Sr2Cu2CdO2Se2 (I4/mmm)

This crystal was built from Sr2Cu2ZnO2Se2 (I4/mmm) by replacing Zn by Cd.

r2SCAN: meta-GGA DFT (our DFT code), gave the structure
HSE06: hybrid DFT (our DFT code), relaxed for itself
PBEsol: plane-wave DFT (our DFT code), relaxed for itself
MACE-MPA-0: machine-learned potential, relaxed for itself

Computing times, on virtual CPUs of a shared AMD EPYC server
Method | k-points | One run
r2SCAN (our DFT code) | 8×8×8 | 1.7 min on 1 CPU
PBEsol (our DFT code) | 8×8×8 | 60 s on 1 CPU
r2SCAN+rVV10 (our DFT code) | 8×8×8 | 52 s on 1 CPU
HSE06 (our DFT code) | 8×8×8 | 48 s on 12 CPUs
HSE06 (VASP) | 8×8×8 | not given
MACE-MPA-0 | n/a | under 1 s on 1 CPU
One run is the wall time to compute the 9-atom cell from scratch, at fixed geometry with those k-points, plus any analysis of its bands, orbitals and charges, which differs between methods. HSE06 (VASP) takes its exact exchange from every second k-point along each axis.

A machine-learned potential finds that this structure, once disturbed, distorts and gains at least 19 meV per atom.

The crystal is tetragonal (I4/mmm). Its primitive cell in POSCAR format:
Sr2Cu2CdO2Se2
1.0
0 -4.2717 0
-4.2717 0 0
2.1358 -2.1358 -8.9662
O Cu Cd Se Sr
2 2 1 2 2
Direct
0.5 0 0
0 0.5 0
0.75 0.75 0.5
0.25 0.25 0.5
0 0 0
0.1739 0.8261 0.6521
0.8261 0.1739 0.3479
0.4103 0.5897 0.1794
0.5897 0.4103 0.8206

Sr has 4 O at 2.67 Å; Cd has 4 O at 2.14 Å; Cu has 4 Se at 2.53 Å.

At 0 K, r2SCAN finds it unstable, with imaginary vibration at the zone centre (down to 27i cm⁻¹), though HSE06 finds no imaginary vibration at the zone centre.

Band gap (eV): r2SCAN gives 0.48, HSE06 gives 1.19, PBEsol gives 0.00
Formation energy (eV/atom): r2SCAN gives −1.478, HSE06 gives −1.420, PBEsol gives −1.324
Volume per atom (Å³): r2SCAN gives 18.18, HSE06 gives 18.35, PBEsol gives 17.64, MACE-MPA-0 gives 18.65
Bulk modulus (GPa): HSE06 gives 71
Harmonic-mean electron mass (m_e): r2SCAN gives 0.173, HSE06 gives 0.182
Harmonic-mean hole mass (m_e): r2SCAN gives 0.61, HSE06 gives 0.57

In r2SCAN the valence edge is mainly O p and Cd d.